Relaxed structures: TmSb

The crystal structure of TmSb was changed from rocksalt to NiAs type or zinc blende. The composition was held, and the atoms and the lattice relaxed within each structure's symmetry.

TmSb (Fm-3m), spin-polarized, relaxed in PBE (VASP):
{"group": "Fm-3m", "cell": {"a": 6.241}, "sites": [["Sb", "4a", 0, 0, 0], ["Tm", "4b", 0, 0, 0.5]]}

TmSb (Fm-3m), spin-polarized, relaxed in r2SCAN+rVV10 (VASP):
{"group": "Fm-3m", "cell": {"a": 6.176}, "sites": [["Sb", "4a", 0, 0, 0], ["Tm", "4b", 0, 0, 0.5]]}

TmSb (P63/mmc), spin-polarized, relaxed in PBE (VASP):
{"group": "P6_3/mmc", "cell": {"a": 4.291, "c": 7.783}, "sites": [["Sb", "2c", "1/3", "2/3", 0.25], ["Tm", "2a", 0, 0, 0]]}

TmSb (F-43m), spin-polarized, relaxed in PBE (VASP):
{"group": "F-43m", "cell": {"a": 7.023}, "sites": [["Sb", "4d", 0.25, 0.25, 0.75], ["Tm", "4a", 0, 0, 0]]}

TmSb (F-43m), spin-polarized, relaxed in r2SCAN+rVV10 (VASP):
{"group": "F-43m", "cell": {"a": 6.899}, "sites": [["Sb", "4d", 0.25, 0.25, 0.75], ["Tm", "4a", 0, 0, 0]]}
